Relaxed structures: V8Ga2C3N3

The amount of B in V8Ga2C3N3 was varied, by putting it in place of one C atom (site 1 of 2) in cells of 48 and 32 atoms. In each cell the atoms and the lattice relaxed.

V8Ga2C3N3 (P-3m1), relaxed in PBEsol:
{"group": "P-3m1", "cell": {"a": 2.903, "c": 22.091}, "sites": [["C", "1a", 0, 0, 0], ["C", "2d", "1/3", "2/3", 0.8903], ["Ga", "2d", "1/3", "2/3", 0.2525], ["N", "1b", 0, 0, 0.5], ["N", "2d", "1/3", "2/3", 0.6068], ["V", "2c", 0, 0, 0.1573], ["V", "2c", 0, 0, 0.3489], ["V", "2d", "1/3", "2/3", 0.0555], ["V", "2d", "1/3", "2/3", 0.444]]}

V8Ga2C3N3 (P-3m1), relaxed in r2SCAN+D3(BJ)-ATM:
{"group": "P-3m1", "cell": {"a": 2.913, "c": 22.152}, "sites": [["C", "1a", 0, 0, 0], ["C", "2d", "1/3", "2/3", 0.89], ["Ga", "2d", "1/3", "2/3", 0.2525], ["N", "1b", 0, 0, 0.5], ["N", "2d", "1/3", "2/3", 0.6068], ["V", "2c", 0, 0, 0.1575], ["V", "2c", 0, 0, 0.3485], ["V", "2d", "1/3", "2/3", 0.0554], ["V", "2d", "1/3", "2/3", 0.444]]}

V8Ga2C3N3 (P-3m1), relaxed in HSE06:
{"group": "P-3m1", "cell": {"a": 2.906, "c": 22.058}, "sites": [["C", "1a", 0, 0, 0], ["C", "2d", "1/3", "2/3", 0.8902], ["Ga", "2d", "1/3", "2/3", 0.2526], ["N", "1b", 0, 0, 0.5], ["N", "2d", "1/3", "2/3", 0.6066], ["V", "2c", 0, 0, 0.1569], ["V", "2c", 0, 0, 0.3507], ["V", "2d", "1/3", "2/3", 0.0555], ["V", "2d", "1/3", "2/3", 0.4431]]}

B substituting for C (site 1 of 2) in V8Ga2C3N3 (P-3m1), 11.1% B, relaxed in r2SCAN:
{"group": "P-31m", "cell": {"a": 5.065, "c": 22.228}, "sites": [["B", "1a", 0, 0, 0], ["C", "2c", "1/3", "2/3", 0], ["C", "6k", 0, 0.3327, 0.8895], ["Ga", "6k", 0, 0.3329, 0.2529], ["N", "1b", 0, 0, 0.5], ["N", "2d", "1/3", "2/3", 0.5], ["N", "6k", 0, 0.3333, 0.6068], ["V", "2e", 0, 0, 0.1581], ["V", "2e", 0, 0, 0.3491], ["V", "4h", "1/3", "2/3", 0.1584], ["V", "4h", "1/3", "2/3", 0.349], ["V", "6k", 0, 0.3335, 0.444], ["V", "6k", 0, 0.3386, 0.056]]}

B substituting for C (site 1 of 2) in V8Ga2C3N3 (P-3m1), 11.1% B, relaxed in PBEsol:
{"group": "P-31m", "cell": {"a": 5.034, "c": 22.103}, "sites": [["B", "1a", 0, 0, 0], ["C", "2c", "1/3", "2/3", 0], ["C", "6k", 0, 0.3324, 0.8898], ["Ga", "6k", 0, 0.3329, 0.2529], ["N", "1b", 0, 0, 0.5], ["N", "2d", "1/3", "2/3", 0.5], ["N", "6k", 0, 0.3333, 0.6068], ["V", "2e", 0, 0, 0.1581], ["V", "2e", 0, 0, 0.3492], ["V", "4h", "1/3", "2/3", 0.1584], ["V", "4h", "1/3", "2/3", 0.3492], ["V", "6k", 0, 0.3335, 0.4441], ["V", "6k", 0, 0.3393, 0.0561]]}

B substituting for C (site 1 of 2) in V8Ga2C3N3 (P-3m1), 11.1% B, relaxed in r2SCAN+D3(BJ)-ATM:
{"group": "P-31m", "cell": {"a": 5.052, "c": 22.167}, "sites": [["B", "1a", 0, 0, 0], ["C", "2c", "1/3", "2/3", 0], ["C", "6k", 0, 0.3327, 0.8895], ["Ga", "6k", 0, 0.3329, 0.2529], ["N", "1b", 0, 0, 0.5], ["N", "2d", "1/3", "2/3", 0.5], ["N", "6k", 0, 0.3333, 0.6068], ["V", "2e", 0, 0, 0.1583], ["V", "2e", 0, 0, 0.3488], ["V", "4h", "1/3", "2/3", 0.1586], ["V", "4h", "1/3", "2/3", 0.3488], ["V", "6k", 0, 0.3335, 0.4441], ["V", "6k", 0, 0.3387, 0.056]]}

B substituting for C (site 1 of 2) in V8Ga2C3N3 (P-3m1), 11.1% B, relaxed in HSE06:
{"group": "P-31m", "cell": {"a": 5.041, "c": 22.055}, "sites": [["B", "1a", 0, 0, 0], ["C", "2c", "1/3", "2/3", 0], ["C", "6k", 0, 0.3325, 0.8897], ["Ga", "6k", 0, 0.333, 0.2532], ["N", "1b", 0, 0, 0.5], ["N", "2d", "1/3", "2/3", 0.5], ["N", "6k", 0, 0.3331, 0.6067], ["V", "2e", 0, 0, 0.1579], ["V", "2e", 0, 0, 0.3509], ["V", "4h", "1/3", "2/3", 0.1582], ["V", "4h", "1/3", "2/3", 0.351], ["V", "6k", 0, 0.3337, 0.443], ["V", "6k", 0, 0.3389, 0.0561]]}

B substituting for C (site 1 of 2) in V8Ga2C3N3 (P-3m1), 16.7% B, relaxed in r2SCAN:
{"group": "P-3m1", "cell": {"a": 2.926, "c": 44.485}, "sites": [["B", "1a", 0, 0, 0], ["C", "1b", 0, 0, 0.5], ["C", "2d", "1/3", "2/3", 0.4451], ["C", "2d", "1/3", "2/3", 0.9439], ["Ga", "2d", "1/3", "2/3", 0.1273], ["Ga", "2d", "1/3", "2/3", 0.626], ["N", "2c", 0, 0, 0.2506], ["N", "2d", "1/3", "2/3", 0.3039], ["N", "2d", "1/3", "2/3", 0.8027], ["V", "2c", 0, 0, 0.0804], ["V", "2c", 0, 0, 0.1752], ["V", "2c", 0, 0, 0.326], ["V", "2c", 0, 0, 0.4215], ["V", "2d", "1/3", "2/3", 0.0287], ["V", "2d", "1/3", "2/3", 0.2226], ["V", "2d", "1/3", "2/3", 0.5277], ["V", "2d", "1/3", "2/3", 0.7214]]}

B substituting for C (site 1 of 2) in V8Ga2C3N3 (P-3m1), 16.7% B, relaxed in PBEsol:
{"group": "P-3m1", "cell": {"a": 2.908, "c": 44.234}, "sites": [["B", "1a", 0, 0, 0], ["C", "1b", 0, 0, 0.5], ["C", "2d", "1/3", "2/3", 0.4453], ["C", "2d", "1/3", "2/3", 0.944], ["Ga", "2d", "1/3", "2/3", 0.1273], ["Ga", "2d", "1/3", "2/3", 0.626], ["N", "2c", 0, 0, 0.2506], ["N", "2d", "1/3", "2/3", 0.3039], ["N", "2d", "1/3", "2/3", 0.8026], ["V", "2c", 0, 0, 0.0804], ["V", "2c", 0, 0, 0.1753], ["V", "2c", 0, 0, 0.3259], ["V", "2c", 0, 0, 0.4216], ["V", "2d", "1/3", "2/3", 0.029], ["V", "2d", "1/3", "2/3", 0.2227], ["V", "2d", "1/3", "2/3", 0.5277], ["V", "2d", "1/3", "2/3", 0.7214]]}

B substituting for C (site 1 of 2) in V8Ga2C3N3 (P-3m1), 16.7% B, relaxed in r2SCAN+D3(BJ)-ATM:
{"group": "P-3m1", "cell": {"a": 2.918, "c": 44.355}, "sites": [["B", "1a", 0, 0, 0], ["C", "1b", 0, 0, 0.5], ["C", "2d", "1/3", "2/3", 0.4451], ["C", "2d", "1/3", "2/3", 0.9439], ["Ga", "2d", "1/3", "2/3", 0.1273], ["Ga", "2d", "1/3", "2/3", 0.626], ["N", "2c", 0, 0, 0.2506], ["N", "2d", "1/3", "2/3", 0.3039], ["N", "2d", "1/3", "2/3", 0.8027], ["V", "2c", 0, 0, 0.0804], ["V", "2c", 0, 0, 0.1751], ["V", "2c", 0, 0, 0.3261], ["V", "2c", 0, 0, 0.4214], ["V", "2d", "1/3", "2/3", 0.0287], ["V", "2d", "1/3", "2/3", 0.2226], ["V", "2d", "1/3", "2/3", 0.5277], ["V", "2d", "1/3", "2/3", 0.7214]]}

B substituting for C (site 1 of 2) in V8Ga2C3N3 (P-3m1), 16.7% B, relaxed in HSE06:
{"group": "P-3m1", "cell": {"a": 2.912, "c": 44.162}, "sites": [["B", "1a", 0, 0, 0], ["C", "1b", 0, 0, 0.5], ["C", "2d", "1/3", "2/3", 0.4452], ["C", "2d", "1/3", "2/3", 0.944], ["Ga", "2d", "1/3", "2/3", 0.1274], ["Ga", "2d", "1/3", "2/3", 0.626], ["N", "2c", 0, 0, 0.2506], ["N", "2d", "1/3", "2/3", 0.3038], ["N", "2d", "1/3", "2/3", 0.8026], ["V", "2c", 0, 0, 0.0802], ["V", "2c", 0, 0, 0.1762], ["V", "2c", 0, 0, 0.325], ["V", "2c", 0, 0, 0.4218], ["V", "2d", "1/3", "2/3", 0.0286], ["V", "2d", "1/3", "2/3", 0.2222], ["V", "2d", "1/3", "2/3", 0.5277], ["V", "2d", "1/3", "2/3", 0.721]]}
